Relaxed structures: Ta5N6

A uniaxial stress strained Ta5N6 along [11-20]. Positive strain is tensile. The atoms and the rest of the lattice relaxed, so that the only stress is the imposed one.

Ta5N6 (P63/mcm), -0.5% uniaxial strain along [11-20], relaxed in PBE (VASP):
{"group": "Cmcm", "cell": {"a": 9.05, "b": 5.192, "c": 10.463}, "sites": [["N", "8f", 0, 0.3396, 0.6219], ["N", "16h", 0.17, 0.1695, 0.1219], ["Ta", "4c", 0, 0.3238, 0.25], ["Ta", "8e", 0.1662, 0.5, 0], ["Ta", "8g", 0.1621, 0.1626, 0.75]]}

Ta5N6 (P63/mcm), +0.5% uniaxial strain along [11-20], relaxed in PBE (VASP):
{"group": "Cmcm", "cell": {"a": 9.025, "b": 5.244, "c": 10.439}, "sites": [["N", "8f", 0, 0.3403, 0.1219], ["N", "16h", 0.1699, 0.1704, 0.6219], ["Ta", "4c", 0, 0.3243, 0.75], ["Ta", "8e", 0.1671, 0.5, 0], ["Ta", "8g", 0.162, 0.1616, 0.25]]}

Ta5N6 (P63/mcm), +1% uniaxial strain along [11-20], relaxed in PBE (VASP):
{"group": "Cmcm", "cell": {"a": 9.014, "b": 5.27, "c": 10.426}, "sites": [["N", "8f", 0, 0.3407, 0.1219], ["N", "16h", 0.1699, 0.1708, 0.6218], ["Ta", "4c", 0, 0.3244, 0.75], ["Ta", "8e", 0.1676, 0.5, 0], ["Ta", "8g", 0.1619, 0.1611, 0.25]]}

Ta5N6 (P63/mcm), +1% uniaxial strain along [11-20], other dimensions held, relaxed in PBE (VASP):
{"group": "Cmcm", "cell": {"a": 9.037, "b": 5.27, "c": 10.451}, "sites": [["N", "8f", 0, 0.3411, 0.122], ["N", "16h", 0.1702, 0.1709, 0.622], ["Ta", "4c", 0, 0.3241, 0.75], ["Ta", "8e", 0.1674, 0.5, 0], ["Ta", "8g", 0.1619, 0.1613, 0.25]]}
